Relaxed structures: Si3C2Ge

Biaxial strain was applied to Si3C2Ge in the (001) plane. Positive strain is tensile. Indices refer to the conventional cell of the ordered crystal (Imm2). The atoms and the rest of the lattice relaxed, so that the only stress is the imposed one.

Si3C2Ge (Imm2), relaxed in PBEsol (Quantum ESPRESSO):
{"group": "Imm2", "cell": {"a": 3.124, "b": 10.248, "c": 4.842}, "sites": [["C", "4d", 0, 0.3241, 0.9936], ["Ge", "2a", 0, 0, 0.98], ["Si", "2b", 0, 0.5, 0.8507], ["Si", "4d", 0, 0.1924, 0.7161]]}

Si3C2Ge (Imm2), -1.5% biaxial strain in the (001) plane, relaxed in PBEsol (Quantum ESPRESSO):
{"group": "Imm2", "cell": {"a": 3.077, "b": 10.094, "c": 4.897}, "sites": [["C", "4d", 0, 0.3239, 0.0064], ["Ge", "2a", 0, 0, 0.0192], ["Si", "2b", 0, 0.5, 0.1498], ["Si", "4d", 0, 0.1925, 0.2841]]}

Si3C2Ge (Imm2), -3% biaxial strain in the (001) plane, relaxed in PBEsol (Quantum ESPRESSO):
{"group": "Imm2", "cell": {"a": 3.031, "b": 9.94, "c": 4.951}, "sites": [["C", "4d", 0, 0.3235, 0.0064], ["Ge", "2a", 0, 0, 0.0183], ["Si", "2b", 0, 0.5, 0.1502], ["Si", "4d", 0, 0.1927, 0.2843]]}

Si3C2Ge (Imm2), -4.5% biaxial strain in the (001) plane, relaxed in PBEsol (Quantum ESPRESSO):
{"group": "Imm2", "cell": {"a": 2.984, "b": 9.786, "c": 5.007}, "sites": [["C", "4d", 0, 0.3231, 0.9935], ["Ge", "2a", 0, 0, 0.9825], ["Si", "2b", 0, 0.5, 0.8498], ["Si", "4d", 0, 0.1928, 0.7154]]}

Si3C2Ge (Imm2), -4.5% biaxial strain in the (001) plane, other dimensions held, relaxed in PBEsol (Quantum ESPRESSO):
{"group": "Imm2", "cell": {"a": 2.984, "b": 9.786, "c": 4.841}, "sites": [["C", "4d", 0, 0.3236, 0.9933], ["Ge", "2a", 0, 0, 0.981], ["Si", "2b", 0, 0.5, 0.851], ["Si", "4d", 0, 0.193, 0.7157]]}
